CdZrCu4 (F-43m)

CdZrCu4 was modelled from MgZrCu4 (F-43m) by replacing Mg by Cd.

Method
r2SCAN: meta-GGA DFT (our DFT code), gave the structure
HSE06: hybrid DFT (our DFT code), relaxed for itself
PBEsol: plane-wave DFT (our DFT code), relaxed for itself
PET-OMat-S: machine-learned potential, relaxed for itself

Computing times, on virtual CPUs of a shared AMD EPYC server
Method | k-points | One run
r2SCAN (our DFT code) | 9×9×9 | 35 s on 1 CPU
r2SCAN (VASP) | 9×9×9 | not given
PBEsol (our DFT code) | 9×9×9 | 24 s on 1 CPU
MS-PBEl (VASP) | 9×9×9 | not given
r2SCAN+rVV10 (our DFT code) | 9×9×9 | 19 s on 1 CPU
HSE06 (our DFT code) | 7×7×7 | 38 s on 4 CPUs
PET-OMat-S | n/a | under 1 s on 1 CPU
One run is the wall time to compute the 6-atom cell from scratch, at fixed geometry with those k-points, plus any analysis of its bands, orbitals and charges, which differs between methods.

HSE06 tends to make a metal's bands too wide and its moments too large, so a GGA is often nearer to measurement. The density of states is a broadened average over interpolated bands, and can be 20% or more from the value at the Fermi level itself.

Structure
The crystal is cubic (F-43m). Its primitive cell in POSCAR format:
CdZrCu4
1.0
0 3.4998 3.4998
3.4998 0 3.4998
3.4998 3.4998 0
Cd Cu Zr
1 4 1
Direct
0 0 0
0.3748 0.8755 0.3748
0.3748 0.3748 0.8755
0.3748 0.3748 0.3748
0.8755 0.3748 0.3748
0.75 0.75 0.75

Stability
At 0 K, r2SCAN finds no imaginary vibration at the zone centre.

Properties
Formation energy (eV/atom): r2SCAN gives −0.172, HSE06 gives −0.147, PBEsol gives −0.181, PET-OMat-S gives −0.139
Volume per atom (Å³): r2SCAN gives 14.29, HSE06 gives 14.63, PBEsol gives 14.03, PET-OMat-S gives 14.65
Bulk modulus (GPa): HSE06 gives 125, PBEsol gives 147, PET-OMat-S gives 118
Density of states at E_F (states/eV per atom): r2SCAN gives 0.20, HSE06 gives 0.14, PBEsol gives 0.22
Shear modulus (GPa): HSE06 gives 62, PBEsol gives 70, PET-OMat-S gives 55
Debye temperature from elasticity (K): HSE06 gives 363, PBEsol gives 384, PET-OMat-S gives 342
Highest phonon at Γ (cm⁻¹): r2SCAN gives 309, HSE06 gives 298, PBEsol gives 319, PET-OMat-S gives 300

It has no band gap in r2SCAN. It has none in HSE06 either.